Relaxed structures: Mo3GeSi5

Biaxial strain was applied to Mo3GeSi5 in the (110) plane. Positive strain is tensile. The atoms and the rest of the lattice relaxed, so that the only stress is the imposed one.

Mo3GeSi5 (I4mm), relaxed in optPBE-vdW (VASP):
{"group": "I4mm", "cell": {"a": 3.257, "c": 23.937}, "sites": [["Ge", "2a", 0, 0, 0.2209], ["Mo", "2a", 0, 0, 0.3349], ["Mo", "2a", 0, 0, 0.6641], ["Mo", "2a", 0, 0, 0.9995], ["Si", "2a", 0, 0, 0.1101], ["Si", "2a", 0, 0, 0.4456], ["Si", "2a", 0, 0, 0.5541], ["Si", "2a", 0, 0, 0.7814], ["Si", "2a", 0, 0, 0.8894]]}

Mo3GeSi5 (I4mm), -1% biaxial strain in the (110) plane, relaxed in r2SCAN (VASP):
{"group": "Fmm2", "cell": {"a": 4.513, "b": 4.574, "c": 23.425}, "sites": [["Ge", "4a", 0, 0, 0.2212], ["Mo", "4a", 0, 0, 0.3347], ["Mo", "4a", 0, 0, 0.6645], ["Mo", "4a", 0, 0, 0.9995], ["Si", "4a", 0, 0, 0.1101], ["Si", "4a", 0, 0, 0.4454], ["Si", "4a", 0, 0, 0.5544], ["Si", "4a", 0, 0, 0.7808], ["Si", "4a", 0, 0, 0.8894]]}

Mo3GeSi5 (I4mm), -1% biaxial strain in the (110) plane, relaxed in PBEsol (VASP):
{"group": "Fmm2", "cell": {"a": 4.495, "b": 4.556, "c": 23.422}, "sites": [["Ge", "4a", 0, 0, 0.2213], ["Mo", "4a", 0, 0, 0.3347], ["Mo", "4a", 0, 0, 0.6646], ["Mo", "4a", 0, 0, 0.9995], ["Si", "4a", 0, 0, 0.1101], ["Si", "4a", 0, 0, 0.4453], ["Si", "4a", 0, 0, 0.5544], ["Si", "4a", 0, 0, 0.7807], ["Si", "4a", 0, 0, 0.8894]]}

Mo3GeSi5 (I4mm), -1% biaxial strain in the (110) plane, relaxed in optPBE-vdW (VASP):
{"group": "Fmm2", "cell": {"a": 4.559, "b": 4.621, "c": 23.698}, "sites": [["Ge", "4a", 0, 0, 0.2211], ["Mo", "4a", 0, 0, 0.3348], ["Mo", "4a", 0, 0, 0.6643], ["Mo", "4a", 0, 0, 0.9995], ["Si", "4a", 0, 0, 0.1101], ["Si", "4a", 0, 0, 0.4455], ["Si", "4a", 0, 0, 0.5542], ["Si", "4a", 0, 0, 0.7811], ["Si", "4a", 0, 0, 0.8894]]}

Mo3GeSi5 (I4mm), +1% biaxial strain in the (110) plane, relaxed in r2SCAN (VASP):
{"group": "Fmm2", "cell": {"a": 4.543, "b": 4.604, "c": 23.899}, "sites": [["Ge", "4a", 0, 0, 0.7791], ["Mo", "4a", 0, 0, 0.0006], ["Mo", "4a", 0, 0, 0.3359], ["Mo", "4a", 0, 0, 0.6651], ["Si", "4a", 0, 0, 0.1107], ["Si", "4a", 0, 0, 0.2186], ["Si", "4a", 0, 0, 0.4459], ["Si", "4a", 0, 0, 0.5544], ["Si", "4a", 0, 0, 0.8899]]}

Mo3GeSi5 (I4mm), +1% biaxial strain in the (110) plane, relaxed in PBEsol (VASP):
{"group": "Fmm2", "cell": {"a": 4.525, "b": 4.586, "c": 23.896}, "sites": [["Ge", "4a", 0, 0, 0.779], ["Mo", "4a", 0, 0, 0.0005], ["Mo", "4a", 0, 0, 0.3358], ["Mo", "4a", 0, 0, 0.6652], ["Si", "4a", 0, 0, 0.1107], ["Si", "4a", 0, 0, 0.2187], ["Si", "4a", 0, 0, 0.4458], ["Si", "4a", 0, 0, 0.5544], ["Si", "4a", 0, 0, 0.8899]]}

Mo3GeSi5 (I4mm), +1% biaxial strain in the (110) plane, relaxed in optPBE-vdW (VASP):
{"group": "Fmm2", "cell": {"a": 4.59, "b": 4.652, "c": 24.177}, "sites": [["Ge", "4a", 0, 0, 0.7793], ["Mo", "4a", 0, 0, 0.0006], ["Mo", "4a", 0, 0, 0.3362], ["Mo", "4a", 0, 0, 0.665], ["Si", "4a", 0, 0, 0.1106], ["Si", "4a", 0, 0, 0.2182], ["Si", "4a", 0, 0, 0.4461], ["Si", "4a", 0, 0, 0.5542], ["Si", "4a", 0, 0, 0.8899]]}

Mo3GeSi5 (I4mm), +2% biaxial strain in the (110) plane, relaxed in r2SCAN (VASP):
{"group": "Fmm2", "cell": {"a": 4.529, "b": 4.65, "c": 24.135}, "sites": [["Ge", "4a", 0, 0, 0.7793], ["Mo", "4a", 0, 0, 0.0006], ["Mo", "4a", 0, 0, 0.3361], ["Mo", "4a", 0, 0, 0.665], ["Si", "4a", 0, 0, 0.1107], ["Si", "4a", 0, 0, 0.2182], ["Si", "4a", 0, 0, 0.4461], ["Si", "4a", 0, 0, 0.5542], ["Si", "4a", 0, 0, 0.8898]]}

Mo3GeSi5 (I4mm), +2% biaxial strain in the (110) plane, relaxed in PBEsol (VASP):
{"group": "Fmm2", "cell": {"a": 4.509, "b": 4.631, "c": 24.132}, "sites": [["Ge", "4a", 0, 0, 0.7791], ["Mo", "4a", 0, 0, 0.0006], ["Mo", "4a", 0, 0, 0.336], ["Mo", "4a", 0, 0, 0.6651], ["Si", "4a", 0, 0, 0.1107], ["Si", "4a", 0, 0, 0.2184], ["Si", "4a", 0, 0, 0.446], ["Si", "4a", 0, 0, 0.5543], ["Si", "4a", 0, 0, 0.8899]]}

Mo3GeSi5 (I4mm), +2% biaxial strain in the (110) plane, relaxed in optPBE-vdW (VASP):
{"group": "Fmm2", "cell": {"a": 4.575, "b": 4.698, "c": 24.416}, "sites": [["Ge", "4a", 0, 0, 0.7795], ["Mo", "4a", 0, 0, 0.0006], ["Mo", "4a", 0, 0, 0.3365], ["Mo", "4a", 0, 0, 0.6648], ["Si", "4a", 0, 0, 0.1106], ["Si", "4a", 0, 0, 0.2178], ["Si", "4a", 0, 0, 0.4462], ["Si", "4a", 0, 0, 0.554], ["Si", "4a", 0, 0, 0.8898]]}

Mo3GeSi5 (I4mm), +2% biaxial strain in the (110) plane, other dimensions held, relaxed in r2SCAN (VASP):
{"group": "Fmm2", "cell": {"a": 4.559, "b": 4.65, "c": 24.135}, "sites": [["Ge", "4a", 0, 0, 0.7793], ["Mo", "4a", 0, 0, 0.0006], ["Mo", "4a", 0, 0, 0.3361], ["Mo", "4a", 0, 0, 0.665], ["Si", "4a", 0, 0, 0.1107], ["Si", "4a", 0, 0, 0.2182], ["Si", "4a", 0, 0, 0.4461], ["Si", "4a", 0, 0, 0.5542], ["Si", "4a", 0, 0, 0.8898]]}

Mo3GeSi5 (I4mm), +2% biaxial strain in the (110) plane, other dimensions held, relaxed in PBEsol (VASP):
{"group": "Fmm2", "cell": {"a": 4.54, "b": 4.631, "c": 24.132}, "sites": [["Ge", "4a", 0, 0, 0.7792], ["Mo", "4a", 0, 0, 0.0006], ["Mo", "4a", 0, 0, 0.336], ["Mo", "4a", 0, 0, 0.6651], ["Si", "4a", 0, 0, 0.1107], ["Si", "4a", 0, 0, 0.2184], ["Si", "4a", 0, 0, 0.446], ["Si", "4a", 0, 0, 0.5543], ["Si", "4a", 0, 0, 0.8898]]}

Mo3GeSi5 (I4mm), +2% biaxial strain in the (110) plane, other dimensions held, relaxed in optPBE-vdW (VASP):
{"group": "Fmm2", "cell": {"a": 4.605, "b": 4.698, "c": 24.416}, "sites": [["Ge", "4a", 0, 0, 0.7795], ["Mo", "4a", 0, 0, 0.0006], ["Mo", "4a", 0, 0, 0.3365], ["Mo", "4a", 0, 0, 0.6648], ["Si", "4a", 0, 0, 0.1107], ["Si", "4a", 0, 0, 0.2178], ["Si", "4a", 0, 0, 0.4463], ["Si", "4a", 0, 0, 0.554], ["Si", "4a", 0, 0, 0.8898]]}
